Hexagonal Cr4SiN3 from first principles

Cr4SiN3 was modelled from Ti4AlN3 (P63/mmc) by replacing Ti by Cr, then replacing Al by Si.

How was it computed?
VASP relaxed the cell in r2SCAN, with PBE PAW potentials (N, Si, Cr), a 520 eV cutoff, Gaussian smearing of 0.1 eV. That geometry also served for the hybrid HSE06 (VASP). A copy was also relaxed with the machine-learned potential PET-OMat-S.

Computing times, on virtual CPUs of a shared Intel Xeon server
Method | k-points | One run
r2SCAN (VASP) | 12×12×2 | not given
HSE06 (VASP) | 7×7×1 | not given
PET-OMat-S | n/a | under 1 s on 1 CPU
PBEsol+DMFT (w2dynamics) | 14×14×2 | 16 min on 8 CPUs
One run is the wall time to compute the 16-atom cell from scratch, at fixed geometry with those k-points, plus any analysis of its bands, orbitals and charges, which differs between methods. DMFT's k-points and times are for primitive cells, which can have fewer atoms, and one run covers its bands and all the iterations of its loop.

r2SCAN tends to overstate a metal's moments. Bulk Cr4SiN3 was computed with parallel spins. At its relaxed geometry under PBEsol, the lower of two antiparallel starts ends about 20 meV per magnetic atom lower, so the moment, gap and stability given are not the ground state's. That test may not hold for r2SCAN, which finds much larger moments.

Where are the atoms?
The crystal is hexagonal (P63/mmc). Its primitive cell in extended XYZ format, in Å:
16
Lattice="2.8999 0 0 -1.4499 2.5114 0 0 0 21.9922" pbc="T T T"
N 0 0 0
N 0 0 10.996
N 0 1.674 13.476
N 1.45 0.837 8.516
N 1.45 0.837 2.48
N 0 1.674 19.512
Si 0 1.674 5.498
Si 1.45 0.837 16.494
Cr 0 0 3.597
Cr 0 0 18.395
Cr 0 0 14.593
Cr 0 0 7.399
Cr 0 1.674 1.218
Cr 1.45 0.837 20.774
Cr 1.45 0.837 12.214
Cr 0 1.674 9.778

What does the calculation predict?
Property | Method and value
Formation energy (eV/atom) | r2SCAN gives −0.539, PET-OMat-S gives −0.395
Spin moment per atom (μB) | r2SCAN gives 1.21, HSE06 gives 1.39
Volume per atom (Å³) | r2SCAN gives 10.01, PET-OMat-S gives 9.73
Bulk modulus (GPa) | PET-OMat-S gives 223

It has no band gap in r2SCAN, and the states at the Fermi level are mainly Cr d. Dynamical mean-field theory (PBEsol+DMFT in w2dynamics; U = 5.7 eV and J = 0.7 eV on Cr d; a static U of 6 eV on N p) describes the paramagnet at 600 K. Such results depend on U and J, and some true Mott insulators stay metals. The paramagnet is a bad metal, in which d electrons of Cr scatter too strongly to form quasiparticles, so it has no mass enhancement. It has unscreened d moments of up to 2.8 μB.

What is known of its stability?
At 0 K, PET-OMat-S finds no imaginary vibration in a supercell of 64 atoms.